Relaxed structures: Ga5PAs3Sb

Films of Ga5PAs3Sb with (010) faces were cut to different thicknesses. Each has the bulk's composition, and bare surfaces. Indices refer to the conventional cell of the ordered crystal (Cm). The in-plane lattice was held at the bulk's, and all atoms relaxed.

Ga5PAs3Sb (Cm), relaxed in HSE06:
{"group": "Cm", "cell": {"a": 13.42, "b": 4.052, "c": 9.926, "beta": 119.5}, "sites": [["As", "2a", 0.2039, 0, 0.5607], ["As", "2a", 0.2957, 0.5, 0.9456], ["As", "2a", 0.4049, 0, 0.3569], ["Ga", "2a", 0.1043, 0.5, 0.4144], ["Ga", "2a", 0.1925, 0, 0.8018], ["Ga", "2a", 0.3119, 0.5, 0.2038], ["Ga", "2a", 0.4024, 0, 0.6044], ["Ga", "2a", 0.4889, 0.5, 0.975], ["P", "2a", 0.4961, 0.5, 0.7411], ["Sb", "2a", 0.0994, 0.5, 0.1465]]}

The (010) surface of Ga5PAs3Sb (Cm), 4.0 Å film, relaxed in HSE06:
20
Lattice="12.1352 0.0016 0 -2.7116 9.5501 0 0 0 15.0163" pbc="T T F"
Sb -1.122 9.025 5.895
As 9.556 5.126 6.224
As 2.989 3.353 6.289
As 8.216 1.306 6.358
P 4.252 7.099 6.549
Ga 3.259 1.088 7.148
Ga -0.89 6.669 7.061
Ga 9.866 2.906 7.186
Ga 5.825 8.641 7.326
Ga 4.49 4.932 7.389
Ga 11.913 0.158 7.627
Ga 1.113 3.865 7.69
Ga 2.443 7.68 7.83
Ga 7.971 5.864 7.868
Ga 6.533 1.895 7.956
P -0.46 2.323 8.467
As 0.793 6.08 8.659
As 7.7 8.129 8.727
As 4.844 0.35 8.792
Sb 6.301 4.251 9.122

The (010) surface of Ga5PAs3Sb (Cm), 4.0 Å film, relaxed in PBEsol:
20
Lattice="12.0784 0.0044 0 -2.6967 9.5028 0 0 0 15.0163" pbc="T T F"
Sb -1.108 8.979 5.914
As 9.53 5.103 6.213
As 8.188 1.299 6.33
As 2.969 3.333 6.286
P 4.229 7.067 6.526
Ga -0.884 6.636 7.093
Ga 3.241 1.086 7.176
Ga 9.817 2.893 7.196
Ga 5.792 8.601 7.324
Ga 4.46 4.914 7.387
Ga 11.847 0.164 7.629
Ga 1.101 3.848 7.692
Ga 7.932 5.84 7.84
Ga 2.43 7.643 7.82
Ga 6.504 1.887 7.924
P -0.461 2.313 8.49
As 0.801 6.048 8.686
As 7.66 8.087 8.73
As 4.839 0.349 8.804
Sb 6.279 4.23 9.102

The (010) surface of Ga5PAs3Sb (Cm), 4.0 Å film, relaxed in r2SCAN:
20
Lattice="12.1208 0.001 0 -2.7089 9.5205 0 0 0 15.0163" pbc="T T F"
Sb -1.119 8.997 5.892
As 9.543 5.108 6.233
As 2.989 3.344 6.302
As 8.204 1.302 6.369
P 4.25 7.077 6.563
Ga 3.254 1.084 7.15
Ga -0.892 6.647 7.059
Ga 9.852 2.895 7.189
Ga 5.817 8.616 7.331
Ga 4.485 4.917 7.398
Ga 11.9 0.157 7.618
Ga 1.111 3.856 7.685
Ga 2.437 7.655 7.827
Ga 7.96 5.845 7.867
Ga 6.522 1.888 7.958
P -0.456 2.316 8.453
As 0.789 6.062 8.647
As 7.695 8.105 8.714
As 4.837 0.347 8.783
Sb 6.296 4.237 9.125

The (010) surface of Ga5PAs3Sb (Cm), 6.0 Å film, relaxed in HSE06:
30
Lattice="12.1352 0.0016 0 -2.7116 9.5501 0 0 0 17.0326" pbc="T T F"
Sb -1.427 9.11 6.092
As 8.149 1.359 6.28
As 2.601 3.417 6.278
As 9.479 5.157 6.268
P 3.981 7.244 6.395
Ga 3.24 1.14 6.846
Ga 4.368 4.99 6.84
Ga -0.847 6.659 6.838
Ga 9.972 2.857 6.915
Ga 5.831 8.589 6.9
Ga 0.149 0.013 8.516
As 4.917 0.434 8.516
Ga 7.055 1.711 8.516
P -0.499 2.328 8.516
Ga 1.492 3.713 8.516
Sb 6.262 4.248 8.516
Ga 8.48 5.674 8.516
As 0.853 6.113 8.516
Ga 2.884 7.582 8.516
As 7.608 8.029 8.516
Ga 9.972 2.857 10.117
Ga 5.831 8.589 10.132
Ga 3.24 1.14 10.186
Ga 4.368 4.99 10.192
Ga -0.847 6.659 10.194
P 3.981 7.244 10.638
As 8.149 1.359 10.752
As 2.601 3.417 10.755
As 9.479 5.157 10.764
Sb -1.427 9.11 10.94

The (010) surface of Ga5PAs3Sb (Cm), 6.0 Å film, relaxed in PBEsol:
30
Lattice="12.0784 0.0044 0 -2.6967 9.5028 0 0 0 17.0326" pbc="T T F"
Sb -1.431 9.068 6.1
As 8.112 1.356 6.275
As 2.579 3.403 6.276
As 9.426 5.132 6.263
P 3.951 7.218 6.391
Ga 3.217 1.138 6.868
Ga 9.926 2.846 6.931
Ga 4.338 4.972 6.863
Ga -0.851 6.627 6.858
Ga 5.801 8.547 6.919
Ga 0.161 0.013 8.516
As 4.907 0.433 8.516
Ga 7.055 1.692 8.516
P -0.486 2.315 8.516
Ga 1.501 3.685 8.516
Sb 6.247 4.226 8.516
Ga 8.473 5.642 8.516
As 0.857 6.078 8.516
Ga 2.886 7.539 8.516
As 7.585 7.986 8.516
Ga 9.926 2.846 10.101
Ga 5.801 8.547 10.114
Ga 3.217 1.138 10.165
Ga 4.338 4.972 10.17
Ga -0.851 6.627 10.175
P 3.951 7.218 10.641
As 8.112 1.356 10.757
As 2.579 3.403 10.757
As 9.426 5.132 10.769
Sb -1.431 9.068 10.932

The (010) surface of Ga5PAs3Sb (Cm), 6.0 Å film, relaxed in r2SCAN:
30
Lattice="12.1208 0.001 0 -2.7089 9.5205 0 0 0 17.0326" pbc="T T F"
Sb -1.425 9.081 6.093
As 8.145 1.353 6.286
As 2.598 3.408 6.284
As 9.471 5.137 6.274
P 3.974 7.224 6.4
Ga 3.235 1.139 6.849
Ga 4.357 4.977 6.845
Ga -0.846 6.636 6.841
Ga 9.962 2.846 6.919
Ga 5.823 8.561 6.904
Ga 0.149 0.012 8.516
As 4.909 0.435 8.516
Ga 7.05 1.701 8.516
P -0.498 2.32 8.516
Ga 1.488 3.703 8.516
Sb 6.254 4.235 8.516
Ga 8.473 5.655 8.516
As 0.848 6.096 8.516
Ga 2.876 7.559 8.516
As 7.599 8.003 8.516
Ga 9.962 2.846 10.113
Ga 5.823 8.561 10.129
Ga 3.235 1.139 10.183
Ga 4.357 4.977 10.188
Ga -0.846 6.636 10.192
P 3.974 7.224 10.632
As 8.145 1.353 10.747
As 2.598 3.408 10.748
As 9.471 5.137 10.758
Sb -1.425 9.081 10.94

The (010) surface of Ga5PAs3Sb (Cm), 8.1 Å film, relaxed in HSE06:
40
Lattice="12.1352 0.0016 0 -2.7116 9.5501 0 0 0 19.0488" pbc="T T F"
Sb -1.416 9.095 6.04
As 8.161 1.374 6.24
As 2.594 3.394 6.265
As 9.492 5.178 6.26
P 3.953 7.245 6.383
Ga 3.186 1.13 6.942
Ga 4.312 5 6.898
Ga 9.905 2.9 7.032
Ga -0.88 6.682 6.96
Ga 5.757 8.621 6.977
Ga 0.023 0.065 8.339
Ga 6.935 1.757 8.351
Ga 1.422 3.716 8.424
Ga 8.356 5.753 8.384
Ga 2.826 7.575 8.445
Sb 6.189 4.278 8.532
As 4.877 0.421 8.556
P -0.572 2.367 8.596
As 0.818 6.112 8.605
As 7.517 8.079 8.554
As 8.242 1.337 10.444
As 2.806 3.303 10.495
As 9.589 5.197 10.492
P 4.14 7.142 10.453
Sb -1.235 9.052 10.517
Ga 10.25 2.801 10.604
Ga 6.133 8.491 10.625
Ga 3.644 0.977 10.665
Ga 4.734 4.841 10.709
Ga -0.488 6.532 10.698
Ga 2.482 7.674 12.016
Ga 6.544 1.908 12.088
Ga 1.046 3.845 12.072
Ga 7.898 5.906 12.106
Ga 11.736 0.226 12.151
P 11.377 2.47 12.666
As 4.78 0.402 12.789
As 0.738 6.148 12.809
As 7.305 8.17 12.784
Sb 6.008 4.321 13.009

The (010) surface of Ga5PAs3Sb (Cm), 8.1 Å film, relaxed in PBEsol:
40
Lattice="12.0784 0.0044 0 -2.6967 9.5028 0 0 0 19.0488" pbc="T T F"
Sb -1.421 9.051 6.06
As 8.128 1.371 6.233
As 2.57 3.381 6.27
As 9.447 5.152 6.259
P 3.924 7.22 6.383
Ga 4.281 4.985 6.918
Ga 3.157 1.129 6.97
Ga -0.882 6.649 6.99
Ga 5.726 8.583 6.996
Ga 9.859 2.886 7.054
Ga 6.917 1.744 8.345
Ga 0.026 0.067 8.358
Ga 1.421 3.69 8.433
Ga 8.337 5.726 8.386
Sb 6.17 4.258 8.527
Ga 2.82 7.535 8.451
As 4.861 0.42 8.56
P -0.564 2.355 8.608
As 0.821 6.077 8.619
As 7.489 8.038 8.56
As 8.209 1.328 10.43
P 4.127 7.109 10.441
As 2.798 3.284 10.489
As 9.552 5.173 10.489
Sb -1.218 9.007 10.522
Ga 10.207 2.786 10.598
Ga 6.112 8.443 10.616
Ga 3.647 0.973 10.662
Ga 4.717 4.82 10.691
Ga -0.471 6.493 10.704
Ga 2.471 7.636 11.995
Ga 11.668 0.235 12.13
Ga 6.505 1.9 12.059
Ga 1.035 3.829 12.053
Ga 7.848 5.883 12.079
P 11.311 2.471 12.666
As 4.757 0.398 12.79
As 0.74 6.121 12.816
As 7.261 8.134 12.779
Sb 5.967 4.301 12.989

The (010) surface of Ga5PAs3Sb (Cm), 8.1 Å film, relaxed in r2SCAN:
40
Lattice="12.1208 0.001 0 -2.7089 9.5205 0 0 0 19.0488" pbc="T T F"
Sb -1.418 9.067 6.051
As 8.155 1.369 6.25
As 2.587 3.386 6.279
As 9.483 5.159 6.273
P 3.946 7.226 6.392
Ga 3.181 1.128 6.943
Ga 4.302 4.988 6.899
Ga 9.897 2.887 7.036
Ga -0.877 6.658 6.964
Ga 5.751 8.594 6.978
Ga 0.023 0.064 8.353
Ga 6.929 1.748 8.355
Ga 1.419 3.703 8.434
Ga 8.35 5.735 8.392
Sb 6.182 4.264 8.521
Ga 2.82 7.552 8.45
As 7.508 8.053 8.549
As 4.871 0.421 8.551
P -0.572 2.359 8.597
As 0.816 6.092 8.604
As 8.231 1.332 10.445
As 2.802 3.292 10.5
As 9.577 5.182 10.498
P 4.134 7.12 10.452
Sb -1.233 9.024 10.528
Ga 10.235 2.792 10.598
Ga 6.125 8.464 10.614
Ga 3.644 0.974 10.657
Ga 4.729 4.825 10.696
Ga -0.486 6.508 10.694
Ga 2.482 7.647 12.013
Ga 11.717 0.228 12.15
Ga 6.538 1.898 12.085
Ga 1.045 3.833 12.071
Ga 7.887 5.889 12.106
P 11.36 2.466 12.656
As 4.777 0.398 12.775
As 0.74 6.129 12.799
As 7.293 8.147 12.77
Sb 5.997 4.307 12.998
